Relaxed structures: Cd4SSe3

One point defect at a time was put into Cd4SSe3: S vacancy; Se vacancy (site 1 of 2); H interstitial. The perfect cell has 32 atoms. Its lattice was held, and the atoms relaxed.

A neutral S vacancy in Cd4SSe3 (C2/m), 32-atom cell, relaxed in r2SCAN:
{"group": "P-1", "cell": {"a": 8.899, "b": 8.9, "c": 10.532, "alpha": 75.29, "beta": 65.04, "gamma": 72.56}, "sites": [["Cd", "2i", 0.0386, 0.198, 0.3985], ["Cd", "2i", 0.0915, 0.6608, 0.2005], ["Cd", "2i", 0.167, 0.0917, 0.0231], ["Cd", "2i", 0.2238, 0.5268, 0.8383], ["Cd", "2i", 0.2783, 0.9791, 0.6556], ["Cd", "2i", 0.3629, 0.3963, 0.472], ["Cd", "2i", 0.4149, 0.8407, 0.2726], ["Cd", "2i", 0.4727, 0.2776, 0.0887], ["S", "1d", 0.5, 0, 0], ["S", "2i", 0.2489, 0.2552, 0.7466], ["Se", "2i", 0.0633, 0.9192, 0.3138], ["Se", "2i", 0.1249, 0.3729, 0.1283], ["Se", "2i", 0.1875, 0.8169, 0.9297], ["Se", "2i", 0.3004, 0.6848, 0.5592], ["Se", "2i", 0.3726, 0.1284, 0.3764], ["Se", "2i", 0.429, 0.5589, 0.1933]]}

A neutral S vacancy in Cd4SSe3 (C2/m), 32-atom cell, relaxed in PBEsol (doubtful: it relaxed to a cell whose proportions differ from the given one's by over 8%):
{"group": "P-1", "cell": {"a": 8.805, "b": 8.813, "c": 10.419, "alpha": 75.23, "beta": 65.13, "gamma": 72.51}, "sites": [["Cd", "2i", 0.0394, 0.1973, 0.3985], ["Cd", "2i", 0.0906, 0.6599, 0.2007], ["Cd", "2i", 0.1671, 0.0909, 0.023], ["Cd", "2i", 0.2245, 0.5263, 0.8384], ["Cd", "2i", 0.2782, 0.9786, 0.6552], ["Cd", "2i", 0.3627, 0.396, 0.4725], ["Cd", "2i", 0.4155, 0.8408, 0.2723], ["Cd", "2i", 0.4732, 0.2775, 0.0877], ["S", "1d", 0.5, 0, 0], ["S", "2i", 0.2488, 0.255, 0.7464], ["Se", "2i", 0.0637, 0.9183, 0.3135], ["Se", "2i", 0.125, 0.3722, 0.1279], ["Se", "2i", 0.1872, 0.8166, 0.9295], ["Se", "2i", 0.2995, 0.6851, 0.5592], ["Se", "2i", 0.3734, 0.1286, 0.376], ["Se", "2i", 0.4273, 0.5585, 0.1941]]}

A neutral Se vacancy (site 1 of 2) in Cd4SSe3 (C2/m), 32-atom cell, relaxed in r2SCAN:
{"group": "P-1", "cell": {"a": 8.899, "b": 8.9, "c": 10.532, "alpha": 75.29, "beta": 65.04, "gamma": 72.56}, "sites": [["Cd", "2i", 0.0505, 0.6981, 0.8906], ["Cd", "2i", 0.1034, 0.1534, 0.6971], ["Cd", "2i", 0.1541, 0.5946, 0.5337], ["Cd", "2i", 0.2102, 0.0317, 0.3472], ["Cd", "2i", 0.2878, 0.4722, 0.1462], ["Cd", "2i", 0.3699, 0.8944, 0.9619], ["Cd", "2i", 0.4043, 0.3442, 0.783], ["Cd", "2i", 0.4619, 0.7797, 0.5994], ["S", "2i", 0.1269, 0.8718, 0.6297], ["S", "2i", 0.3729, 0.628, 0.8768], ["Se", "1h", 0.5, 0.5, 0.5], ["Se", "2i", 0.0589, 0.4187, 0.8184], ["Se", "2i", 0.1901, 0.3147, 0.4279], ["Se", "2i", 0.2458, 0.7582, 0.2438], ["Se", "2i", 0.296, 0.187, 0.0618], ["Se", "2i", 0.4302, 0.0571, 0.6926]]}

A neutral Se vacancy (site 1 of 2) in Cd4SSe3 (C2/m), 32-atom cell, relaxed in PBEsol (doubtful: it relaxed to a cell whose proportions differ from the given one's by over 8%):
{"group": "P-1", "cell": {"a": 8.805, "b": 8.813, "c": 10.419, "alpha": 75.23, "beta": 65.13, "gamma": 72.51}, "sites": [["Cd", "2i", 0.0519, 0.6978, 0.8907], ["Cd", "2i", 0.1032, 0.153, 0.6978], ["Cd", "2i", 0.1538, 0.5946, 0.534], ["Cd", "2i", 0.21, 0.0311, 0.3482], ["Cd", "2i", 0.2884, 0.4712, 0.1459], ["Cd", "2i", 0.3708, 0.8942, 0.962], ["Cd", "2i", 0.4043, 0.3449, 0.7833], ["Cd", "2i", 0.4621, 0.78, 0.5989], ["S", "2i", 0.127, 0.8716, 0.6298], ["S", "2i", 0.3735, 0.6286, 0.8768], ["Se", "1h", 0.5, 0.5, 0.5], ["Se", "2i", 0.0583, 0.4182, 0.8186], ["Se", "2i", 0.1904, 0.3147, 0.4279], ["Se", "2i", 0.2457, 0.7574, 0.244], ["Se", "2i", 0.2941, 0.1863, 0.0624], ["Se", "2i", 0.4303, 0.0577, 0.6926]]}

A neutral H interstitial in Cd4SSe3 (C2/m), 32-atom cell, relaxed in r2SCAN:
33
Lattice="6.5999 -5.9689 -0.0023 5.3976 1.9896 6.7904 -1.2024 -7.9586 6.7927" pbc="T T T"
Se 6.617 -5.946 0.045
Cd 4.81 -3.963 0.948
Se 3.085 -1.961 1.782
Cd 1.172 -4 2.625
Cd 7.777 -5.982 2.65
S 6.041 -7.98 3.412
S 6.044 -4.008 3.423
Cd 4.295 -5.987 4.176
Cd 4.295 -2.079 4.306
Se 2.39 -7.971 4.986
Se 9.106 -5.948 5.093
Se 2.434 -4.008 5.096
Cd 7.257 -7.962 5.884
Cd 0.64 -6.004 5.884
Cd 7.231 -3.988 5.898
Se 5.434 -10.004 6.778
Se 5.421 -6.018 6.785
Se 5.431 -2.008 6.854
Cd 3.59 -8.038 7.399
Cd 10.214 -5.996 7.72
Cd 3.629 -4.006 7.715
Se 8.398 -7.995 8.49
Se 1.923 -6.06 8.547
Se 8.417 -3.976 8.487
Cd 6.644 -10.108 9.278
Cd 6.561 -5.956 9.296
H 3.799 -7.502 9.783
S 4.802 -4.034 10.208
S 4.947 -8.05 10.262
Cd 9.694 -7.969 10.95
Cd 2.932 -5.725 11.176
Se 7.692 -9.833 11.857
Cd 5.997 -7.898 12.891

A neutral H interstitial in Cd4SSe3 (C2/m), 32-atom cell, relaxed in PBEsol (doubtful: it relaxed to a cell whose proportions differ from the given one's by over 8%):
33
Lattice="6.537 -5.8991 -0.0032 5.3452 1.9664 6.7254 -1.1918 -7.8655 6.7286" pbc="T T T"
Se 6.554 -5.871 0.057
Cd 4.753 -3.916 0.939
Se 3.047 -1.938 1.767
Cd 7.701 -5.911 2.634
Cd 1.161 -3.956 2.606
S 5.984 -7.891 3.383
S 5.984 -3.962 3.392
Cd 4.254 -5.917 4.129
Cd 4.268 -2.037 4.259
Se 2.373 -7.878 4.926
Se 9.03 -5.874 5.047
Se 2.421 -3.956 5.048
Cd 7.19 -7.869 5.824
Cd 0.648 -5.937 5.832
Cd 7.16 -3.943 5.837
Se 5.386 -9.901 6.711
Se 5.368 -5.953 6.715
Se 5.378 -1.987 6.796
Cd 3.557 -7.958 7.329
Cd 3.597 -3.961 7.645
Cd 10.117 -5.929 7.653
Se 8.309 -7.907 8.407
Se 8.328 -3.935 8.401
Se 1.92 -6.002 8.473
Cd 6.574 -9.99 9.191
Cd 6.482 -5.903 9.207
H 3.744 -7.364 9.664
S 4.76 -3.994 10.116
S 4.891 -7.961 10.165
Cd 9.606 -7.883 10.841
Cd 2.908 -5.654 11.082
Se 7.605 -9.705 11.74
Cd 5.93 -7.795 12.759
